La4CuGaO8 (C2/m)

La4CuGaO8 was built from La4CuAlO8 (C2/m; itself made from La2NiO4 by substitution) by replacing Al by Ga.

Method
PBEsol: plane-wave DFT (VASP), gave the structure
SevenNet-0: machine-learned potential, relaxed for itself

Computing times, on virtual CPUs of a shared server
Method | k-points | One run
PBEsol (VASP) | 5×5×5 | 3.5 min on 6 CPUs
SevenNet-0 | n/a | under 1 s on 1 CPU
One run is the wall time to compute the 14-atom cell from scratch, at fixed geometry with those k-points, plus any analysis of its bands, orbitals and charges, which differs between methods.

A machine-learned potential finds that this structure, once disturbed, distorts and gains at least 23 meV per atom. In PBEsol, the conduction edge lies off the points of symmetry and was only roughly located, which at times puts the electron mass 10% or more off.

Structure
{"space_group": "C2/m (No. 12)", "abc_angstrom": [12.495, 5.385, 5.724], "angles": [90, 90.66, 90], "sites": [["O", "8j", 0.0179, 0.2477, 0.2357], ["O", "4i", 0.8251, 0, 0.0667], ["O", "4i", 0.3095, 0, 0.4203], ["Ga", "2a", 0, 0, 0], ["Cu", "2d", 0, 0.5, 0.5], ["La", "4i", 0.3612, 0, 0.0244], ["La", "4i", 0.1358, 0, 0.5125]]}

La has 8 O at 2.24 to 2.80 Å; Ga has 6 O at 1.91 to 2.22 Å; Cu has 6 O at 2.05 to 2.42 Å.

Stability
At 0 K, SevenNet-0 finds it unstable, with imaginary vibration at the zone centre (down to 89i cm⁻¹).

Properties
Method | Band gap (eV) | Formation energy (eV/atom) | Volume per atom (Å³) | Harmonic-mean electron mass (m_e)
PBEsol | 0.37 | −2.811 | 13.75 | 1.261
SevenNet-0 | n/a | −2.762 | 14.27 | n/a

In PBEsol the gap is nearly direct; the valence edge is mainly Cu d and O p.